Relaxed structures: In2AlPAs2

In In2AlPAs2, a fraction x of the Al atoms was replaced by Ga. Every composition used one cell of 12 atoms with 2 of these sites, and the atoms and the lattice relaxed.

In2AlPAs2 (Cm), relaxed in r2SCAN:
{"group": "Cm", "cell": {"a": 7.215, "b": 4.17, "c": 10.223, "beta": 90.03}, "sites": [["Al", "2a", 0.0001, 0, 0.2506], ["As", "2a", 0.1667, 0.5, 0.323], ["As", "2a", 0.5, 0.5, 0.0112], ["In", "2a", 0.1667, 0.5, 0.5824], ["In", "2a", 0.3334, 0, 0.9161], ["P", "2a", 0.3333, 0, 0.6668]]}

In2AlPAs2 (Cm), relaxed in PBEsol:
{"group": "Cm", "cell": {"a": 7.193, "b": 4.159, "c": 10.185, "beta": 90.05}, "sites": [["Al", "2a", 0.0001, 0, 0.251], ["As", "2a", 0.1666, 0.5, 0.3233], ["As", "2a", 0.4999, 0.5, 0.0108], ["In", "2a", 0.1667, 0.5, 0.5827], ["In", "2a", 0.3334, 0, 0.9156], ["P", "2a", 0.3333, 0, 0.6665]]}

In2AlPAs2 (Cm), relaxed in r2SCAN+D3(BJ):
{"group": "Cm", "cell": {"a": 7.181, "b": 4.15, "c": 10.177, "beta": 90.04}, "sites": [["Al", "2a", 0.0001, 0, 0.2508], ["As", "2a", 0.1667, 0.5, 0.3229], ["As", "2a", 0.5, 0.5, 0.0114], ["In", "2a", 0.1667, 0.5, 0.5822], ["In", "2a", 0.3334, 0, 0.916], ["P", "2a", 0.3333, 0, 0.6667]]}

In4AlGaP2As4 (Cm), relaxed in PBEsol:
{"group": "Cm", "cell": {"a": 21.608, "b": 4.159, "c": 7.191, "beta": 109.37}, "sites": [["Al", "2a", 0.1253, 0.5, 0.6247], ["As", "2a", 0.0052, 0, 0.0053], ["As", "2a", 0.0054, 0.5, 0.5055], ["As", "2a", 0.1619, 0, 0.4953], ["As", "2a", 0.1619, 0.5, 0.9952], ["Ga", "2a", 0.1252, 0, 0.1253], ["In", "2a", 0.2914, 0, 0.6246], ["In", "2a", 0.2914, 0.5, 0.125], ["In", "2a", 0.4578, 0, 0.1246], ["In", "2a", 0.4578, 0.5, 0.6243], ["P", "2a", 0.3333, 0, 0], ["P", "2a", 0.3334, 0.5, 0.5002]]}

In4AlGaP2As4 (Cm), relaxed in r2SCAN+D3(BJ):
{"group": "Cm", "cell": {"a": 21.59, "b": 4.151, "c": 7.18, "beta": 109.37}, "sites": [["Al", "2a", 0.1252, 0.5, 0.6245], ["As", "2a", 0.0054, 0, 0.0055], ["As", "2a", 0.0057, 0.5, 0.5057], ["As", "2a", 0.1617, 0, 0.4955], ["As", "2a", 0.1618, 0.5, 0.9946], ["Ga", "2a", 0.1252, 0, 0.1254], ["In", "2a", 0.2912, 0, 0.6244], ["In", "2a", 0.2912, 0.5, 0.1248], ["In", "2a", 0.458, 0, 0.1248], ["In", "2a", 0.458, 0.5, 0.6245], ["P", "2a", 0.3334, 0, 0.0001], ["P", "2a", 0.3334, 0.5, 0.5003]]}

In2GaPAs2 (Cm), relaxed in r2SCAN:
{"group": "Cm", "cell": {"a": 7.215, "b": 4.171, "c": 10.235, "beta": 90.05}, "sites": [["As", "2a", 0.1666, 0.5, 0.3239], ["As", "2a", 0.4999, 0.5, 0.0106], ["Ga", "2a", 0.0001, 0, 0.2497], ["In", "2a", 0.1667, 0.5, 0.5827], ["In", "2a", 0.3334, 0, 0.9161], ["P", "2a", 0.3333, 0, 0.6669]]}

In2GaPAs2 (Cm), relaxed in PBEsol:
{"group": "Cm", "cell": {"a": 7.188, "b": 4.159, "c": 10.2, "beta": 90.07}, "sites": [["As", "2a", 0.1666, 0.5, 0.3241], ["As", "2a", 0.4999, 0.5, 0.0105], ["Ga", "2a", 0.0001, 0, 0.2502], ["In", "2a", 0.1667, 0.5, 0.5829], ["In", "2a", 0.3334, 0, 0.9156], ["P", "2a", 0.3333, 0, 0.6667]]}

In2GaPAs2 (Cm), relaxed in r2SCAN+D3(BJ):
{"group": "Cm", "cell": {"a": 7.179, "b": 4.151, "c": 10.189, "beta": 90.05}, "sites": [["As", "2a", 0.1666, 0.5, 0.3239], ["As", "2a", 0.4999, 0.5, 0.0108], ["Ga", "2a", 0.0001, 0, 0.25], ["In", "2a", 0.1667, 0.5, 0.5825], ["In", "2a", 0.3334, 0, 0.916], ["P", "2a", 0.3333, 0, 0.6669]]}
